Relaxed structures: Sc3CoAg2

In Sc3CoAg2, a fraction x of the Co atoms was replaced by Fe. Every composition used one cell of 12 atoms with 2 of these sites, and the atoms and the lattice relaxed.

Sc6FeCoAg4 (Amm2), relaxed in PBEsol:
{"group": "Amm2", "cell": {"a": 6.757, "b": 4.595, "c": 13.672}, "sites": [["Ag", "2a", 0, 0, 0.5006], ["Ag", "2b", 0.5, 0, 0.1644], ["Ag", "2b", 0.5, 0, 0.4993], ["Ag", "2b", 0.5, 0, 0.8362], ["Co", "2a", 0, 0, 0.8326], ["Fe", "2a", 0, 0, 0.1664], ["Sc", "4c", 0.2245, 0, 0.6739], ["Sc", "4c", 0.2246, 0, 0.3254], ["Sc", "4c", 0.2324, 0, 0.0009]]}

Sc6FeCoAg4 (Amm2), relaxed in HSE06:
{"group": "Amm2", "cell": {"a": 6.831, "b": 4.65, "c": 13.937}, "sites": [["Ag", "2a", 0, 0, 0.5041], ["Ag", "2b", 0.5, 0, 0.1654], ["Ag", "2b", 0.5, 0, 0.498], ["Ag", "2b", 0.5, 0, 0.8361], ["Co", "2a", 0, 0, 0.8296], ["Fe", "2a", 0, 0, 0.1668], ["Sc", "4c", 0.2231, 0, 0.3269], ["Sc", "4c", 0.2245, 0, 0.6738], ["Sc", "4c", 0.2316, 0, 0.9993]]}

Sc3FeAg2 (Cmmm), relaxed in PBEsol:
{"group": "Cmmm", "cell": {"a": 4.596, "b": 13.636, "c": 6.764}, "sites": [["Ag", "2b", 0, 0.5, 0], ["Ag", "2c", 0, 0.5, 0.5], ["Ag", "4j", 0, 0.1637, 0.5], ["Fe", "4i", 0, 0.1663, 0], ["Sc", "4k", 0, 0, 0.2308], ["Sc", "8n", 0, 0.3253, 0.2233]]}

Sc3FeAg2 (Cmmm), relaxed in HSE06:
{"group": "Cmmm", "cell": {"a": 4.659, "b": 13.972, "c": 6.808}, "sites": [["Ag", "2b", 0, 0.5, 0], ["Ag", "2c", 0, 0.5, 0.5], ["Ag", "4j", 0, 0.164, 0.5], ["Fe", "4i", 0, 0.1671, 0], ["Sc", "4k", 0, 0, 0.2313], ["Sc", "8n", 0, 0.3262, 0.2231]]}
